Crystal record: AlPOS3 (P1)

AlPOS3 was derived from GaPOS3 (P1) by replacing Ga by Al.

r2SCAN: meta-GGA DFT (VASP), gave the structure
HSE06: hybrid DFT (VASP), relaxed for itself

Computing times, on virtual CPUs of a shared Intel Xeon server
Method | k-points | One run
r2SCAN (VASP) | 5×5×6 | not given
MS2 (GPAW) | 5×5×6 | 4 min on 4 CPUs
TASK (VASP) | 5×5×6 | not given
B3PW91 (VASP) | 3×3×3 | not given
HSE06 (VASP) | 3×3×3 | not given
One run is the wall time to compute the 6-atom cell from scratch, at fixed geometry with those k-points, plus any analysis of its bands, orbitals and charges, which differs between methods. Semilocal runs correct the energies, forces and stresses of B3PW91 (VASP) and HSE06 (VASP) for a coarse k-mesh, and a single run's time leaves them out.

The formation energy's elemental references include orthorhombic P and the S8 molecule. A mobility here is the drift mobility that phonons alone allow, with no impurities, defects or alloy disorder; a Hall mobility can be 0.6 to 2 times that. It is from the Boltzmann equation at the r2SCAN geometry, with bands fitted to a separate HSE06 run and spin–orbit coupling added. The phonons and couplings are PBEsol's, as the program for them takes no meta-GGA. The phonons are adjusted to match the speeds of sound and zone-centre vibrations of r2SCAN (VASP), and PBEsol's permittivity is lowered by a rule tuned to measured ones. In tests with r2SCAN the mobility was 0.7 to 1.2 times the highest measured one for the purest crystals (Si, Ge, GaAs and InP). Across 33 crystals this ratio was typically 1.3, as it was with PBEsol, and between 0.8 and 5 in four cases out of five. A change of under about 10% can be numerical. For electrons, two kinds of valley lie so close in energy that HSE06's usual error could change the mobility greatly. The HSE06 k-mesh is coarse, which can put its gap about 0.05 eV off.

Property | r2SCAN | HSE06
Band gap (eV) | 3.43 | 4.26
Formation energy (eV/atom) | −1.193 | −1.130
Volume per atom (Å³) | 20.99 | 21.26
Electron mobility at 300 K (mean over directions), in cm²/(V s) | 14.9 | n/a

In r2SCAN the gap is indirect; the valence edge is mainly S p; the conduction edge is mainly S p and P s. Local-orbital LDA in the program SIESTA disagrees on the volume per atom, giving 19.27 Å³.

At 0 K, r2SCAN finds no imaginary vibration at the zone centre.

The crystal is triclinic (P1). Its primitive cell in extended XYZ format, in Å:
6
Lattice="5.2631 -0.0018 -0.0265 -0.1501 5.6912 -0.0057 -2.3732 -2.8267 4.2188" pbc="T T T"
O 3.92 -0.581 1.068
P 2.855 0.027 2.015
S -1.324 1.211 3.316
S 1.546 1.245 1.045
S 1.716 -1.401 2.897
Al 5.078 5.661 0.007